Crystal record: TaW3C2N2 (Pmm2)

The starting structure is that of WN (P-6m2), with 1/4 of the W replaced by Ta and 1/2 of the N replaced by C in one ordered arrangement.

PBEsol: plane-wave DFT (VASP), gave the structure
MACE-MPA-0: machine-learned potential, relaxed for itself

Computing times, on virtual CPUs of a shared server
Method | k-points | One run
PBEsol (VASP) | 12×6×7 | 3.2 min on 2 CPUs
MACE-MPA-0 | n/a | under 1 s on 1 CPU
One run is the wall time to compute the 8-atom cell from scratch, at fixed geometry with those k-points, plus any analysis of its bands, orbitals and charges, which differs between methods.

The density of states is a broadened average over interpolated bands, and can be 20% or more from the value at the Fermi level itself. The formation energy's elemental references include diamond-cubic C.

{"space_group": "Pmm2 (No. 25)", "abc_angstrom": [2.906, 5.663, 5.023], "angles": [90, 90, 90], "sites": [["C", "2h", 0.5, 0.247, 0.834], ["N", "2g", 0, 0.2459, 0.3335], ["Ta", "1d", 0.5, 0.5, 0.4989], ["W", "1a", 0, 0, 0.0004], ["W", "1b", 0, 0.5, 0.9967], ["W", "1c", 0.5, 0, 0.5024]]}

Formation energy (eV/atom): PBEsol gives −0.577, MACE-MPA-0 gives −0.300
Volume per atom (Å³): PBEsol gives 10.33, MACE-MPA-0 gives 10.37
Bulk modulus (GPa): MACE-MPA-0 gives 335
Density of states at E_F (states/eV per atom): PBEsol gives 0.21

It has no band gap in PBEsol, and the states at the Fermi level are mainly W d.

At 0 K, MACE-MPA-0 finds no imaginary vibration in a supercell of 32 atoms.